Relaxed structures: In4Al4P5Sb3

One point defect at a time was put into In4Al4P5Sb3: Al vacancy (site 1 of 4); Sb-on-P antisite (site 5 of 5); P-on-Sb antisite (next to 1 Al and 3 In). The perfect cell has 64 atoms. Its lattice was held, and the atoms relaxed.

In4Al4P5Sb3 (Pm), relaxed in r2SCAN:
{"group": "Pm", "cell": {"a": 8.407, "b": 4.187, "c": 12.496, "beta": 109.12}, "sites": [["Al", "1a", 0.0121, 0, 0.0013], ["Al", "1a", 0.781, 0, 0.5089], ["Al", "1b", 0.1116, 0.5, 0.755], ["Al", "1b", 0.6243, 0.5, 0.7234], ["In", "1a", 0.2424, 0, 0.5289], ["In", "1a", 0.4703, 0, 0.9706], ["In", "1b", 0.3546, 0.5, 0.2486], ["In", "1b", 0.8954, 0.5, 0.2578], ["P", "1a", 0.1555, 0, 0.8637], ["P", "1a", 0.9449, 0, 0.3856], ["P", "1b", 0.0546, 0.5, 0.1109], ["P", "1b", 0.314, 0.5, 0.6539], ["P", "1b", 0.8261, 0.5, 0.6184], ["Sb", "1a", 0.4522, 0, 0.3984], ["Sb", "1a", 0.6998, 0, 0.8553], ["Sb", "1b", 0.5612, 0.5, 0.1194]]}

In4Al4P5Sb3 (Pm), relaxed in PBEsol:
{"group": "Pm", "cell": {"a": 8.379, "b": 4.175, "c": 12.418, "beta": 109.21}, "sites": [["Al", "1a", 0.0126, 0, 0.0023], ["Al", "1a", 0.7819, 0, 0.5085], ["Al", "1b", 0.1111, 0.5, 0.7556], ["Al", "1b", 0.6239, 0.5, 0.7216], ["In", "1a", 0.2416, 0, 0.53], ["In", "1a", 0.47, 0, 0.9696], ["In", "1b", 0.3547, 0.5, 0.2492], ["In", "1b", 0.8954, 0.5, 0.2575], ["P", "1a", 0.155, 0, 0.8639], ["P", "1a", 0.9455, 0, 0.3846], ["P", "1b", 0.0546, 0.5, 0.1115], ["P", "1b", 0.3139, 0.5, 0.6548], ["P", "1b", 0.8266, 0.5, 0.6175], ["Sb", "1a", 0.4522, 0, 0.3995], ["Sb", "1a", 0.7003, 0, 0.8547], ["Sb", "1b", 0.5608, 0.5, 0.1192]]}

A neutral Al vacancy (site 1 of 4) in In4Al4P5Sb3 (Pm), 64-atom cell, relaxed in r2SCAN:
63
Lattice="-8.4071 8.3738 0.0388 -8.4071 -8.3738 0.0388 4.1483 0 11.7876" pbc="T T T"
Al -8.479 -4.143 0.132
Al -8.485 0 0.057
Al -8.479 4.143 0.132
P -8.316 -6.199 1.278
P -8.316 6.199 1.278
Sb -4.164 -2.099 1.44
P -8.382 -2.038 1.354
P -8.382 2.038 1.354
Sb -4.164 2.099 1.44
Sb -12.679 -2.164 1.498
Sb -12.679 2.164 1.498
In -1.809 -2.128 2.843
In -1.809 2.128 2.843
In -10.352 -2.084 2.942
In -10.352 2.084 2.942
In -6.555 -6.181 3.093
In -6.449 -2.067 3.08
In -6.449 2.067 3.08
In -6.555 6.181 3.093
P -6.365 -4.114 4.643
P -14.769 0 4.551
P -6.341 0 4.612
Sb -2.144 0 4.636
P -6.365 4.114 4.643
Sb -10.57 -4.203 4.74
Sb -10.57 0 4.747
Sb -10.57 4.203 4.74
Al -4.457 -4.12 6.037
Al -12.911 0 6.017
Al -4.43 0 6.03
Al -4.457 4.12 6.037
In 0.16 0 6.196
In -8.296 -4.13 6.336
In -8.264 0 6.307
In -8.296 4.13 6.336
P -4.385 -6.242 7.233
P -4.385 6.242 7.233
P -4.367 -2.051 7.361
P -4.367 2.051 7.361
P 0.084 -2.087 7.703
P 0.084 2.087 7.703
P -8.408 -2.037 7.851
P -8.408 2.037 7.851
Al -2.216 -2.064 8.577
Al -10.782 -2.038 8.641
Al -10.782 2.038 8.641
Al -2.216 2.064 8.577
Al -6.164 -6.257 8.869
Al -6.164 6.257 8.869
Al -6.234 -2.07 8.978
Al -6.234 2.07 8.978
P 2.622 0 9.99
Sb -2.36 -4.178 10.101
Sb -2.36 4.178 10.101
P -6.087 -4.178 10.218
Sb -2.178 0 10.195
P -6.087 4.178 10.218
Sb -11.326 0 10.284
P -6.219 0 10.294
In -8.324 -4.205 11.415
In -8.324 4.205 11.415
In 0.416 0 11.452
In -8.543 0 11.566

A neutral Al vacancy (site 1 of 4) in In4Al4P5Sb3 (Pm), 64-atom cell, relaxed in PBEsol:
63
Lattice="-8.3792 8.3494 0.0365 -8.3792 -8.3494 0.0365 4.1374 0 11.7087" pbc="T T T"
Al -8.453 -4.145 0.136
Al -8.469 0 0.068
Al -8.453 4.145 0.136
P -8.278 -6.238 1.221
P -8.278 6.238 1.221
P -8.35 -2.042 1.35
P -8.35 2.042 1.35
Sb -4.155 -2.093 1.423
Sb -4.155 2.093 1.423
Sb -12.625 -2.13 1.479
Sb -12.625 2.13 1.479
In -1.788 -2.115 2.805
In -1.788 2.115 2.805
In -10.31 -2.077 2.936
In -10.31 2.077 2.936
In -6.535 -6.171 3.053
In -6.426 -2.072 3.063
In -6.426 2.072 3.063
In -6.535 6.171 3.053
P -14.724 0 4.5
P -6.353 -4.118 4.601
P -6.326 0 4.565
Sb -2.129 0 4.601
P -6.353 4.118 4.601
Sb -10.527 -4.205 4.707
Sb -10.527 0 4.737
Sb -10.527 4.205 4.707
Al -4.444 -4.124 5.995
Al -12.879 0 5.981
Al -4.417 0 5.978
Al -4.444 4.124 5.995
In 0.171 0 6.159
In -8.263 -4.119 6.305
In -8.217 0 6.279
In -8.263 4.119 6.305
P -4.365 -6.24 7.195
P -4.365 6.24 7.195
P -4.356 -2.051 7.295
P -4.356 2.051 7.295
P 0.084 -2.079 7.659
P 0.084 2.079 7.659
P -8.371 -2.034 7.809
P -8.371 2.034 7.809
Al -2.213 -2.062 8.493
Al -2.213 2.062 8.493
Al -10.731 -1.978 8.594
Al -10.731 1.978 8.594
Al -6.145 -6.263 8.832
Al -6.145 6.263 8.832
Al -6.199 -2.069 8.918
Al -6.199 2.069 8.918
Sb -2.356 -4.179 10.021
P 2.581 0 9.98
Sb -2.356 4.179 10.021
P -6.058 -4.173 10.149
Sb -2.199 0 10.121
P -6.058 4.173 10.149
P -6.186 0 10.219
Sb -11.284 0 10.317
In -8.296 -4.179 11.327
In 0.378 0 11.346
In -8.296 4.179 11.327
In -8.522 0 11.41

A neutral Sb-on-P antisite (site 5 of 5) in In4Al4P5Sb3 (Pm), 64-atom cell, relaxed in r2SCAN:
64
Lattice="-8.4071 8.3738 0.0388 -8.4071 -8.3738 0.0388 4.1483 0 11.7876" pbc="T T T"
Al -8.524 0 0.047
Al -8.485 -4.173 0.059
Al -8.485 4.173 0.059
Al -16.745 0 0.245
P -8.398 -2.084 1.347
P -8.398 2.084 1.347
P -8.351 -6.248 1.396
P -8.351 6.248 1.396
Sb -12.638 -2.081 1.459
Sb -4.236 -2.129 1.473
Sb -12.638 2.081 1.459
Sb -4.236 2.129 1.473
In -1.929 -2.071 2.936
In -1.929 2.071 2.936
In -10.363 -2.08 2.96
In -10.363 2.08 2.96
In -6.426 -6.256 3.118
In -6.47 -2.102 3.094
In -6.47 2.102 3.094
In -6.426 6.256 3.118
P -6.351 -4.173 4.61
P -14.743 0 4.632
P -6.347 0 4.585
P -6.351 4.173 4.61
Sb -10.566 -4.187 4.704
Sb -10.558 0 4.748
Sb -2.137 0 4.724
Sb -10.566 4.187 4.704
Al -4.438 -4.162 6.008
Al -4.451 0 6.022
Al -4.438 4.162 6.008
Al -12.858 0 6.071
In -8.29 -4.165 6.258
In -8.257 0 6.279
In 0.17 0 6.256
In -8.29 4.165 6.258
P -4.359 -6.244 7.284
P -4.378 -2.087 7.313
P -4.378 2.087 7.313
P -4.359 6.244 7.284
P 0.051 -2.124 7.687
P 0.051 2.124 7.687
P -8.343 -2.089 7.754
P -8.343 2.089 7.754
Al -2.252 -2.103 8.542
Al -2.252 2.103 8.542
Al -10.658 -2.101 8.59
Al -10.658 2.101 8.59
Al -6.218 -6.112 8.853
Al -6.217 -2.066 8.933
Al -6.217 2.066 8.933
Al -6.218 6.112 8.853
Sb -2.327 -4.184 10.112
Sb -10.73 0 10.142
Sb -2.404 0 10.076
Sb -2.327 4.184 10.112
P -6.126 -4.12 10.232
P -6.141 0 10.219
Sb 2.257 0 10.218
P -6.126 4.12 10.232
In -8.33 -4.185 11.501
In -8.334 0 11.476
In -8.33 4.185 11.501
In -0.123 0 11.573

A neutral Sb-on-P antisite (site 5 of 5) in In4Al4P5Sb3 (Pm), 64-atom cell, relaxed in PBEsol:
64
Lattice="-8.3792 8.3494 0.0365 -8.3792 -8.3494 0.0365 4.1374 0 11.7087" pbc="T T T"
Al -8.454 -4.162 0.07
Al -8.498 0 0.059
Al -8.454 4.162 0.07
Al -16.688 0 0.253
P -8.366 -2.077 1.343
P -8.366 2.077 1.343
P -8.318 -6.229 1.391
Sb -12.595 -2.071 1.442
Sb -12.595 2.071 1.442
P -8.318 6.229 1.391
Sb -4.217 -2.123 1.459
Sb -4.217 2.123 1.459
In -10.327 -2.07 2.943
In -1.918 -2.061 2.922
In -10.327 2.07 2.943
In -1.918 2.061 2.922
In -6.403 -6.236 3.096
In -6.448 -2.096 3.07
In -6.448 2.096 3.07
In -6.403 6.236 3.096
P -6.332 0 4.541
P -6.341 -4.16 4.569
P -14.7 0 4.586
P -6.341 4.16 4.569
Sb -10.527 -4.175 4.675
Sb -10.516 0 4.729
Sb -2.12 0 4.709
Sb -10.527 4.175 4.675
Al -4.43 -4.148 5.959
Al -12.822 0 6.025
Al -4.442 0 5.976
Al -4.43 4.148 5.959
In -8.257 -4.154 6.227
In -8.216 0 6.247
In 0.186 0 6.229
In -8.257 4.154 6.227
P -4.348 -6.225 7.22
P -4.348 6.225 7.22
P -4.369 -2.081 7.252
P -4.369 2.081 7.252
P 0.058 -2.117 7.648
P 0.058 2.117 7.648
P -8.309 -2.084 7.711
P -8.309 2.084 7.711
Al -10.625 -2.096 8.508
Al -2.247 -2.098 8.463
Al -10.625 2.096 8.508
Al -2.247 2.098 8.463
Al -6.185 -6.089 8.798
Al -6.185 6.089 8.798
Al -6.186 -2.059 8.878
Al -6.186 2.059 8.878
Sb -2.321 -4.172 10.037
Sb -2.41 0 9.995
Sb -2.321 4.172 10.037
Sb -10.707 0 10.059
P -6.095 -4.105 10.169
P -6.115 0 10.153
Sb 2.255 0 10.153
P -6.095 4.105 10.169
In -8.299 -4.172 11.412
In -8.314 0 11.376
In -8.299 4.172 11.412
In -0.132 0 11.48

A neutral P-on-Sb antisite (next to 1 Al and 3 In) in In4Al4P5Sb3 (Pm), 64-atom cell, relaxed in r2SCAN:
64
Lattice="-8.4071 8.3738 0.0388 -8.4071 -8.3738 0.0388 4.1483 0 11.7876" pbc="T T T"
Al -0.098 0 0.014
Al -8.527 -4.161 0.071
Al -8.519 0 0.071
Al -8.527 4.161 0.071
P -8.414 -6.273 1.344
P -8.414 6.273 1.344
P -8.466 -2.064 1.403
Sb -4.229 -2.083 1.43
P -8.466 2.064 1.403
Sb -4.229 2.083 1.43
Sb -12.597 -2.076 1.496
Sb -12.597 2.076 1.496
In -1.955 -2.109 2.943
In -1.955 2.109 2.943
In -6.454 -6.282 3.06
In -6.471 -2.089 3.07
In -10.389 -1.942 3.12
In -10.389 1.942 3.12
In -6.471 2.089 3.07
In -6.454 6.282 3.06
P -6.339 -4.188 4.577
P -14.674 0 4.612
P -6.397 0 4.591
P -6.339 4.188 4.577
Sb -10.551 -4.156 4.745
Sb -2.14 0 4.714
Sb -10.551 4.156 4.745
P -10.566 0 4.767
Al -4.445 -4.187 6.023
Al -12.684 0 5.966
Al -4.472 0 6.027
Al -4.445 4.187 6.023
In -8.412 0 6.187
In 0.204 0 6.222
In -8.247 -4.193 6.278
In -8.247 4.193 6.278
P -4.34 -6.296 7.285
P -4.376 -2.094 7.318
P -4.376 2.094 7.318
P -4.34 6.296 7.285
P -8.363 -2.075 7.719
P 0.081 -2.087 7.712
P -8.363 2.075 7.719
P 0.081 2.087 7.712
Al -10.655 -2.111 8.602
Al -2.242 -2.095 8.562
Al -10.655 2.111 8.602
Al -2.242 2.095 8.562
Al -6.193 -6.291 8.913
Al -6.23 -2.077 8.918
Al -6.23 2.077 8.918
Al -6.193 6.291 8.913
Sb -2.326 -4.179 10.146
Sb -10.747 0 10.144
Sb -2.347 0 10.118
Sb -2.326 4.179 10.146
P -6.128 -4.182 10.2
P -6.141 0 10.222
P 2.282 0 10.175
P -6.128 4.182 10.2
In 0.075 0 11.443
In -8.306 -4.18 11.521
In -8.346 0 11.497
In -8.306 4.18 11.521

A neutral P-on-Sb antisite (next to 1 Al and 3 In) in In4Al4P5Sb3 (Pm), 64-atom cell, relaxed in PBEsol:
64
Lattice="-8.3792 8.3494 0.0365 -8.3792 -8.3494 0.0365 4.1374 0 11.7087" pbc="T T T"
Al -0.098 0 0.026
Al -8.501 -4.146 0.082
Al -8.492 0 0.081
Al -8.501 4.146 0.082
P -8.384 -6.254 1.339
P -8.384 6.254 1.339
P -8.44 -2.058 1.401
Sb -4.214 -2.075 1.416
P -8.44 2.058 1.401
Sb -4.214 2.075 1.416
Sb -12.553 -2.07 1.48
Sb -12.553 2.07 1.48
In -1.947 -2.101 2.93
In -1.947 2.101 2.93
In -6.434 -6.264 3.034
In -6.452 -2.082 3.045
In -6.452 2.082 3.045
In -6.434 6.264 3.034
In -10.354 -1.936 3.105
In -10.354 1.936 3.105
P -6.326 -4.176 4.532
P -6.382 0 4.55
P -6.326 4.176 4.532
P -14.629 0 4.566
Sb -10.509 -4.145 4.724
P -10.521 0 4.739
Sb -2.124 0 4.697
Sb -10.509 4.145 4.724
Al -12.642 0 5.916
Al -4.438 -4.174 5.976
Al -4.464 0 5.981
Al -4.438 4.174 5.976
In -8.208 -4.181 6.245
In -8.377 0 6.153
In 0.218 0 6.191
In -8.208 4.181 6.245
P -4.331 -6.278 7.222
P -4.331 6.278 7.222
P -4.366 -2.088 7.258
P -4.366 2.088 7.258
P -8.33 -2.068 7.673
P 0.088 -2.08 7.67
P -8.33 2.068 7.673
P 0.088 2.08 7.67
Al -10.624 -2.11 8.525
Al -2.236 -2.09 8.483
Al -10.624 2.11 8.525
Al -2.236 2.09 8.483
Al -6.161 -6.274 8.857
Al -6.201 -2.071 8.862
Al -6.201 2.071 8.862
Al -6.161 6.274 8.857
Sb -2.345 0 10.041
P -6.098 -4.17 10.129
Sb -2.321 -4.164 10.076
Sb -10.717 0 10.064
P 2.282 0 10.109
P -6.098 4.17 10.129
Sb -2.321 4.164 10.076
P -6.114 0 10.155
In -8.273 -4.17 11.431
In -8.319 0 11.405
In 0.074 0 11.35
In -8.273 4.17 11.431
